Computed properties of SnHgS2 (P-4m2)

This crystal was derived from CdHgSe2 (P-4m2) by replacing Se by S, then replacing Cd by Sn.

Method
VASP relaxed the cell in PBEsol, with PBE PAW potentials (S, Sn_d, Hg), a 450 eV cutoff, Gaussian smearing of 0.02 eV. That geometry also served for the hybrid HSE06 (VASP). A copy was also relaxed with the machine-learned potential PET-OMat-S and r2SCAN (VASP).

Computing times, on virtual CPUs of a shared server
Method | k-points | One run
PBEsol (VASP) | 7×7×5 | 26 s on 1 CPU
r2SCAN (VASP) | 7×7×5 | 75 s on 1 CPU
HSE06 (VASP) | 4×4×3 | 2.2 min on 2 CPUs
PET-OMat-S | n/a | under 1 s on 1 CPU
One run is the wall time to compute the 4-atom cell from scratch, at fixed geometry with those k-points, plus any analysis of its bands, orbitals and charges, which differs between methods.

A machine-learned potential finds that this structure, once disturbed, distorts and gains at least 99 meV per atom. The HSE06 k-mesh misses a band edge, which was reached by a step of 0.51 eV along the PBEsol bands. Spin-orbit coupling is left out of the properties listed below, though the crystal holds Hg. The formation energy's elemental references include the S8 molecule.

Structure
The crystal is tetragonal (P-4m2). Its primitive cell in extended XYZ format, in Å:
4
Lattice="4.305 0 0 0 4.305 0 0 0 6.2834" pbc="T T T"
S 0 2.153 1.397
S 2.153 0 4.886
Sn 2.153 2.153 3.142
Hg 0 0 0

Sn has 4 S at 2.77 Å; Hg has 4 S at 2.57 Å.

Properties
Band gap (eV): PBEsol gives 0.00, HSE06 gives 0.59, r2SCAN gives 0.12
Formation energy (eV/atom): PBEsol gives −0.121, PET-OMat-S gives −0.134, r2SCAN gives −0.122
Volume per atom (Å³): PBEsol gives 29.11, PET-OMat-S gives 30.73, r2SCAN gives 29.82
Highest TO phonon at Γ (cm⁻¹): PBEsol gives 244, PET-OMat-S gives 208

It has no band gap in PBEsol.

Stability
At 0 K, PBEsol finds a vibration that is very soft or unstable.